Relaxed structures: Sn2GeSi9

In Sn2GeSi9, every Si atom was replaced by C or Pb. Each began in the structure of Sn2GeSi9, and the atoms and the lattice relaxed within its symmetry.

Sn2GeSi9 (P3m1), relaxed in AM05 (VASP):
{"group": "P3m1", "cell": {"a": 3.961, "c": 19.78}, "sites": [["Ge", "1b", "1/3", "2/3", 0.7971], ["Si", "1b", "1/3", "2/3", 0.0226], ["Si", "1b", "1/3", "2/3", 0.1414], ["Si", "1b", "1/3", "2/3", 0.3624], ["Si", "1b", "1/3", "2/3", 0.4824], ["Si", "1b", "1/3", "2/3", 0.6757], ["Si", "1c", "2/3", "1/3", 0.326], ["Si", "1c", "2/3", "1/3", 0.5191], ["Si", "1c", "2/3", "1/3", 0.6391], ["Si", "1c", "2/3", "1/3", 0.9856], ["Sn", "1c", "2/3", "1/3", 0.1944], ["Sn", "1c", "2/3", "1/3", 0.8543]]}

Sn2GeSi9 (P3m1), relaxed in r2SCAN+rVV10 (our DFT code):
{"group": "P3m1", "cell": {"a": 3.957, "c": 19.772}, "sites": [["Ge", "1b", "1/3", "2/3", 0.7983], ["Si", "1b", "1/3", "2/3", 0.0222], ["Si", "1b", "1/3", "2/3", 0.1412], ["Si", "1b", "1/3", "2/3", 0.3619], ["Si", "1b", "1/3", "2/3", 0.4821], ["Si", "1b", "1/3", "2/3", 0.6775], ["Si", "1c", "2/3", "1/3", 0.3246], ["Si", "1c", "2/3", "1/3", 0.5199], ["Si", "1c", "2/3", "1/3", 0.64], ["Si", "1c", "2/3", "1/3", 0.9849], ["Sn", "1c", "2/3", "1/3", 0.1934], ["Sn", "1c", "2/3", "1/3", 0.8539]]}

Sn2GeSi9 (P3m1), relaxed in rMS-RPBEl (VASP):
{"group": "P3m1", "cell": {"a": 3.981, "c": 19.876}, "sites": [["Ge", "1b", "1/3", "2/3", 0.7983], ["Si", "1b", "1/3", "2/3", 0.0222], ["Si", "1b", "1/3", "2/3", 0.1412], ["Si", "1b", "1/3", "2/3", 0.3619], ["Si", "1b", "1/3", "2/3", 0.4821], ["Si", "1b", "1/3", "2/3", 0.6773], ["Si", "1c", "2/3", "1/3", 0.3248], ["Si", "1c", "2/3", "1/3", 0.5199], ["Si", "1c", "2/3", "1/3", 0.64], ["Si", "1c", "2/3", "1/3", 0.9851], ["Sn", "1c", "2/3", "1/3", 0.1933], ["Sn", "1c", "2/3", "1/3", 0.8538]]}

Sn2GeSi9 (P3m1), relaxed in HISS (our DFT code):
{"group": "P3m1", "cell": {"a": 3.951, "c": 19.698}, "sites": [["Ge", "1b", "1/3", "2/3", 0.7994], ["Si", "1b", "1/3", "2/3", 0.022], ["Si", "1b", "1/3", "2/3", 0.1413], ["Si", "1b", "1/3", "2/3", 0.3615], ["Si", "1b", "1/3", "2/3", 0.4819], ["Si", "1b", "1/3", "2/3", 0.6784], ["Si", "1c", "2/3", "1/3", 0.3238], ["Si", "1c", "2/3", "1/3", 0.5203], ["Si", "1c", "2/3", "1/3", 0.6406], ["Si", "1c", "2/3", "1/3", 0.9846], ["Sn", "1c", "2/3", "1/3", 0.1926], ["Sn", "1c", "2/3", "1/3", 0.8535]]}

Sn2GeSi9 (P3m1), relaxed in LDA (CP2K):
{"group": "P3m1", "cell": {"a": 3.918, "c": 19.537}, "sites": [["Ge", "1b", "1/3", "2/3", 0.7991], ["Si", "1b", "1/3", "2/3", 0.0222], ["Si", "1b", "1/3", "2/3", 0.1417], ["Si", "1b", "1/3", "2/3", 0.3616], ["Si", "1b", "1/3", "2/3", 0.4821], ["Si", "1b", "1/3", "2/3", 0.6777], ["Si", "1c", "2/3", "1/3", 0.3243], ["Si", "1c", "2/3", "1/3", 0.5197], ["Si", "1c", "2/3", "1/3", 0.6402], ["Si", "1c", "2/3", "1/3", 0.9846], ["Sn", "1c", "2/3", "1/3", 0.1931], ["Sn", "1c", "2/3", "1/3", 0.8537]]}

Sn2GeC9 (P3m1), unstable to distortion according to a learned potential, relaxed in PBEsol (our DFT code):
{"group": "P3m1", "cell": {"a": 2.665, "c": 18.618}, "sites": [["C", "1b", "1/3", "2/3", 0.0453], ["C", "1b", "1/3", "2/3", 0.125], ["C", "1b", "1/3", "2/3", 0.392], ["C", "1b", "1/3", "2/3", 0.4772], ["C", "1b", "1/3", "2/3", 0.6155], ["C", "1c", "2/3", "1/3", 0.0202], ["C", "1c", "2/3", "1/3", 0.3666], ["C", "1c", "2/3", "1/3", 0.5047], ["C", "1c", "2/3", "1/3", 0.5899], ["Ge", "1b", "1/3", "2/3", 0.727], ["Sn", "1c", "2/3", "1/3", 0.2426], ["Sn", "1c", "2/3", "1/3", 0.894]]}

Sn2GeC9 (P3m1), unstable to distortion according to a learned potential, relaxed in r2SCAN+rVV10 (our DFT code):
{"group": "P3m1", "cell": {"a": 2.671, "c": 18.712}, "sites": [["C", "1b", "1/3", "2/3", 0.0463], ["C", "1b", "1/3", "2/3", 0.1253], ["C", "1b", "1/3", "2/3", 0.3921], ["C", "1b", "1/3", "2/3", 0.4768], ["C", "1b", "1/3", "2/3", 0.6151], ["C", "1c", "2/3", "1/3", 0.0206], ["C", "1c", "2/3", "1/3", 0.3663], ["C", "1c", "2/3", "1/3", 0.5044], ["C", "1c", "2/3", "1/3", 0.5891], ["Ge", "1b", "1/3", "2/3", 0.7255], ["Sn", "1c", "2/3", "1/3", 0.2432], ["Sn", "1c", "2/3", "1/3", 0.8954]]}

Sn2GeC9 (P3m1), unstable to distortion according to a learned potential, relaxed in rMS-RPBEl (VASP):
{"group": "P3m1", "cell": {"a": 2.68, "c": 18.778}, "sites": [["C", "1b", "1/3", "2/3", 0.0443], ["C", "1b", "1/3", "2/3", 0.1236], ["C", "1b", "1/3", "2/3", 0.3931], ["C", "1b", "1/3", "2/3", 0.4779], ["C", "1b", "1/3", "2/3", 0.616], ["C", "1c", "2/3", "1/3", 0.019], ["C", "1c", "2/3", "1/3", 0.3675], ["C", "1c", "2/3", "1/3", 0.5054], ["C", "1c", "2/3", "1/3", 0.5901], ["Ge", "1b", "1/3", "2/3", 0.7267], ["Sn", "1c", "2/3", "1/3", 0.2439], ["Sn", "1c", "2/3", "1/3", 0.8925]]}

Sn2GeC9 (P3m1), unstable to distortion according to a learned potential, relaxed in HSE06 (our DFT code):
{"group": "P3m1", "cell": {"a": 2.665, "c": 18.669}, "sites": [["C", "1b", "1/3", "2/3", 0.0464], ["C", "1b", "1/3", "2/3", 0.1255], ["C", "1b", "1/3", "2/3", 0.392], ["C", "1b", "1/3", "2/3", 0.4765], ["C", "1b", "1/3", "2/3", 0.6143], ["C", "1c", "2/3", "1/3", 0.021], ["C", "1c", "2/3", "1/3", 0.3663], ["C", "1c", "2/3", "1/3", 0.504], ["C", "1c", "2/3", "1/3", 0.5885], ["Ge", "1b", "1/3", "2/3", 0.725], ["Sn", "1c", "2/3", "1/3", 0.2438], ["Sn", "1c", "2/3", "1/3", 0.8966]]}

Sn2GePb9 (P3m1), unstable to distortion according to a learned potential, relaxed in PBEsol (our DFT code):
{"group": "P3m1", "cell": {"a": 4.72, "c": 23.86}, "sites": [["Ge", "1b", "1/3", "2/3", 0.8168], ["Pb", "1b", "1/3", "2/3", 0.0174], ["Pb", "1b", "1/3", "2/3", 0.1428], ["Pb", "1b", "1/3", "2/3", 0.3547], ["Pb", "1b", "1/3", "2/3", 0.4799], ["Pb", "1b", "1/3", "2/3", 0.7011], ["Pb", "1c", "2/3", "1/3", 0.3068], ["Pb", "1c", "2/3", "1/3", 0.5275], ["Pb", "1c", "2/3", "1/3", 0.6524], ["Pb", "1c", "2/3", "1/3", 0.9695], ["Sn", "1c", "2/3", "1/3", 0.1845], ["Sn", "1c", "2/3", "1/3", 0.8466]]}

Sn2GePb9 (P3m1), unstable to distortion according to a learned potential, relaxed in AM05 (VASP):
{"group": "P3m1", "cell": {"a": 4.739, "c": 23.866}, "sites": [["Ge", "1b", "1/3", "2/3", 0.8163], ["Pb", "1b", "1/3", "2/3", 0.0173], ["Pb", "1b", "1/3", "2/3", 0.143], ["Pb", "1b", "1/3", "2/3", 0.3545], ["Pb", "1b", "1/3", "2/3", 0.48], ["Pb", "1b", "1/3", "2/3", 0.7], ["Pb", "1c", "2/3", "1/3", 0.3074], ["Pb", "1c", "2/3", "1/3", 0.5269], ["Pb", "1c", "2/3", "1/3", 0.6523], ["Pb", "1c", "2/3", "1/3", 0.9704], ["Sn", "1c", "2/3", "1/3", 0.1847], ["Sn", "1c", "2/3", "1/3", 0.8471]]}

Sn2GePb9 (P3m1), unstable to distortion according to a learned potential, relaxed in r2SCAN+rVV10 (our DFT code):
{"group": "P3m1", "cell": {"a": 4.718, "c": 23.788}, "sites": [["Ge", "1b", "1/3", "2/3", 0.8166], ["Pb", "1b", "1/3", "2/3", 0.0172], ["Pb", "1b", "1/3", "2/3", 0.1429], ["Pb", "1b", "1/3", "2/3", 0.3546], ["Pb", "1b", "1/3", "2/3", 0.4799], ["Pb", "1b", "1/3", "2/3", 0.7008], ["Pb", "1c", "2/3", "1/3", 0.3069], ["Pb", "1c", "2/3", "1/3", 0.5274], ["Pb", "1c", "2/3", "1/3", 0.6527], ["Pb", "1c", "2/3", "1/3", 0.9699], ["Sn", "1c", "2/3", "1/3", 0.1845], ["Sn", "1c", "2/3", "1/3", 0.8467]]}

Sn2GePb9 (P3m1), unstable to distortion according to a learned potential, relaxed in rMS-RPBEl (VASP):
{"group": "P3m1", "cell": {"a": 4.778, "c": 23.984}, "sites": [["Ge", "1b", "1/3", "2/3", 0.8162], ["Pb", "1b", "1/3", "2/3", 0.017], ["Pb", "1b", "1/3", "2/3", 0.1433], ["Pb", "1b", "1/3", "2/3", 0.3543], ["Pb", "1b", "1/3", "2/3", 0.4802], ["Pb", "1b", "1/3", "2/3", 0.7004], ["Pb", "1c", "2/3", "1/3", 0.3073], ["Pb", "1c", "2/3", "1/3", 0.527], ["Pb", "1c", "2/3", "1/3", 0.6527], ["Pb", "1c", "2/3", "1/3", 0.9702], ["Sn", "1c", "2/3", "1/3", 0.1845], ["Sn", "1c", "2/3", "1/3", 0.8468]]}

Sn2GePb9 (P3m1), unstable to distortion according to a learned potential, relaxed in HSE06 (our DFT code):
{"group": "P3m1", "cell": {"a": 4.752, "c": 23.811}, "sites": [["Ge", "1b", "1/3", "2/3", 0.8162], ["Pb", "1b", "1/3", "2/3", 0.0171], ["Pb", "1b", "1/3", "2/3", 0.1433], ["Pb", "1b", "1/3", "2/3", 0.354], ["Pb", "1b", "1/3", "2/3", 0.4798], ["Pb", "1b", "1/3", "2/3", 0.7002], ["Pb", "1c", "2/3", "1/3", 0.3072], ["Pb", "1c", "2/3", "1/3", 0.5269], ["Pb", "1c", "2/3", "1/3", 0.6528], ["Pb", "1c", "2/3", "1/3", 0.9707], ["Sn", "1c", "2/3", "1/3", 0.1845], ["Sn", "1c", "2/3", "1/3", 0.8472]]}

Sn2GePb9 (P3m1), unstable to distortion according to a learned potential, relaxed in HISS (our DFT code):
{"group": "P3m1", "cell": {"a": 4.718, "c": 23.576}, "sites": [["Ge", "1b", "1/3", "2/3", 0.8158], ["Pb", "1b", "1/3", "2/3", 0.0172], ["Pb", "1b", "1/3", "2/3", 0.1435], ["Pb", "1b", "1/3", "2/3", 0.354], ["Pb", "1b", "1/3", "2/3", 0.4799], ["Pb", "1b", "1/3", "2/3", 0.6997], ["Pb", "1c", "2/3", "1/3", 0.3076], ["Pb", "1c", "2/3", "1/3", 0.5267], ["Pb", "1c", "2/3", "1/3", 0.6527], ["Pb", "1c", "2/3", "1/3", 0.9711], ["Sn", "1c", "2/3", "1/3", 0.1847], ["Sn", "1c", "2/3", "1/3", 0.8473]]}

Sn2GePb9 (P3m1), unstable to distortion according to a learned potential, relaxed in LDA (CP2K):
{"group": "P3m1", "cell": {"a": 4.594, "c": 22.986}, "sites": [["Ge", "1b", "1/3", "2/3", 0.8152], ["Pb", "1b", "1/3", "2/3", 0.0175], ["Pb", "1b", "1/3", "2/3", 0.1433], ["Pb", "1b", "1/3", "2/3", 0.3547], ["Pb", "1b", "1/3", "2/3", 0.4801], ["Pb", "1b", "1/3", "2/3", 0.6983], ["Pb", "1c", "2/3", "1/3", 0.3087], ["Pb", "1c", "2/3", "1/3", 0.5262], ["Pb", "1c", "2/3", "1/3", 0.6517], ["Pb", "1c", "2/3", "1/3", 0.9714], ["Sn", "1c", "2/3", "1/3", 0.1854], ["Sn", "1c", "2/3", "1/3", 0.8475]]}
